Relaxed structures: YS

In YS, every Y atom was replaced by Sc, La or Lu. Each began in the structure of YS, and the atoms and the lattice relaxed within its symmetry.

YS (Fm-3m), relaxed in PBE (VASP):
{"group": "Fm-3m", "cell": {"a": 5.528}, "sites": [["S", "4a", 0, 0, 0], ["Y", "4b", 0, 0, 0.5]]}

YS (Fm-3m), relaxed in r2SCAN+rVV10 (VASP):
{"group": "Fm-3m", "cell": {"a": 5.509}, "sites": [["S", "4a", 0, 0, 0], ["Y", "4b", 0, 0, 0.5]]}

LaS (Fm-3m), relaxed in r2SCAN+rVV10 (VASP):
{"group": "Fm-3m", "cell": {"a": 5.865}, "sites": [["La", "4b", 0, 0, 0.5], ["S", "4a", 0, 0, 0]]}

LaS (Fm-3m), relaxed in PW91 (SIESTA):
{"group": "Fm-3m", "cell": {"a": 5.906}, "sites": [["La", "4b", 0, 0, 0.5], ["S", "4a", 0, 0, 0]]}

LuS (Fm-3m), relaxed in PBE (VASP):
{"group": "Fm-3m", "cell": {"a": 5.391}, "sites": [["Lu", "4b", 0, 0, 0.5], ["S", "4a", 0, 0, 0]]}

LuS (Fm-3m), relaxed in r2SCAN+rVV10 (VASP):
{"group": "Fm-3m", "cell": {"a": 5.354}, "sites": [["Lu", "4b", 0, 0, 0.5], ["S", "4a", 0, 0, 0]]}

LuS (Fm-3m), relaxed in PW91 (SIESTA):
{"group": "Fm-3m", "cell": {"a": 5.389}, "sites": [["Lu", "4b", 0, 0, 0.5], ["S", "4a", 0, 0, 0]]}

LaS (Fm-3m), held on the lattice of YS, relaxed in PBE (VASP):
{"group": "Fm-3m", "cell": {"a": 5.528}, "sites": [["La", "4b", 0, 0, 0.5], ["S", "4a", 0, 0, 0]]}

LaS (Fm-3m), held on the lattice of YS, relaxed in PBEsol (GPAW):
{"group": "Fm-3m", "cell": {"a": 5.455}, "sites": [["La", "4b", 0, 0, 0.5], ["S", "4a", 0, 0, 0]]}

LaS (Fm-3m), held on the lattice of YS, relaxed in r2SCAN+rVV10 (VASP):
{"group": "Fm-3m", "cell": {"a": 5.509}, "sites": [["La", "4b", 0, 0, 0.5], ["S", "4a", 0, 0, 0]]}

LaS (Fm-3m), held on the lattice of YS, relaxed in PW91 (SIESTA):
{"group": "Fm-3m", "cell": {"a": 5.533}, "sites": [["La", "4b", 0, 0, 0.5], ["S", "4a", 0, 0, 0]]}
